Relaxed structures: EuZnSiSe4

Biaxial strain was applied to EuZnSiSe4 in the (010) plane. Positive strain is tensile. Indices refer to the conventional cell of the ordered crystal (Ama2). The atoms and the rest of the lattice relaxed, so that the only stress is the imposed one.

EuZnSiSe4 (Ama2), -1% biaxial strain in the (010) plane, spin-polarized, relaxed in LDA (VASP):
{"group": "Ama2", "cell": {"a": 10.324, "b": 6.138, "c": 10.277}, "sites": [["Eu", "4a", 0, 0, 0.5082], ["Se", "4b", 0.25, 0.208, 0.4215], ["Se", "4b", 0.25, 0.2325, 0.0722], ["Se", "8c", 0.075, 0.255, 0.7504], ["Si", "4b", 0.25, 0.4864, 0.7395], ["Zn", "4b", 0.25, 0.4891, 0.2579]]}

EuZnSiSe4 (Ama2), -0.5% biaxial strain in the (010) plane, spin-polarized, relaxed in LDA (VASP):
{"group": "Ama2", "cell": {"a": 10.376, "b": 6.121, "c": 10.329}, "sites": [["Eu", "4a", 0, 0, 0.508], ["Se", "4b", 0.25, 0.207, 0.421], ["Se", "4b", 0.25, 0.2322, 0.0728], ["Se", "8c", 0.0756, 0.2544, 0.7504], ["Si", "4b", 0.25, 0.4858, 0.7395], ["Zn", "4b", 0.25, 0.4884, 0.2579]]}

EuZnSiSe4 (Ama2), +0.5% biaxial strain in the (010) plane, spin-polarized, relaxed in LDA (VASP):
{"group": "Ama2", "cell": {"a": 10.48, "b": 6.088, "c": 10.433}, "sites": [["Eu", "4a", 0, 0, 0.5076], ["Se", "4b", 0.25, 0.205, 0.4202], ["Se", "4b", 0.25, 0.2315, 0.074], ["Se", "8c", 0.0766, 0.2532, 0.7503], ["Si", "4b", 0.25, 0.4845, 0.7396], ["Zn", "4b", 0.25, 0.4872, 0.258]]}

EuZnSiSe4 (Ama2), +1% biaxial strain in the (010) plane, spin-polarized, relaxed in LDA (VASP):
{"group": "Ama2", "cell": {"a": 10.532, "b": 6.072, "c": 10.485}, "sites": [["Eu", "4a", 0, 0, 0.5074], ["Se", "4b", 0.25, 0.204, 0.4198], ["Se", "4b", 0.25, 0.2312, 0.0747], ["Se", "8c", 0.0771, 0.2526, 0.7502], ["Si", "4b", 0.25, 0.4839, 0.7397], ["Zn", "4b", 0.25, 0.4866, 0.2581]]}

EuZnSiSe4 (Ama2), +1% biaxial strain in the (010) plane, other dimensions held, spin-polarized, relaxed in LDA (VASP):
{"group": "Ama2", "cell": {"a": 10.532, "b": 6.104, "c": 10.485}, "sites": [["Eu", "4a", 0, 0, 0.5075], ["Se", "4b", 0.25, 0.2035, 0.4194], ["Se", "4b", 0.25, 0.2321, 0.0751], ["Se", "8c", 0.0774, 0.2531, 0.75], ["Si", "4b", 0.25, 0.4842, 0.7394], ["Zn", "4b", 0.25, 0.487, 0.2586]]}
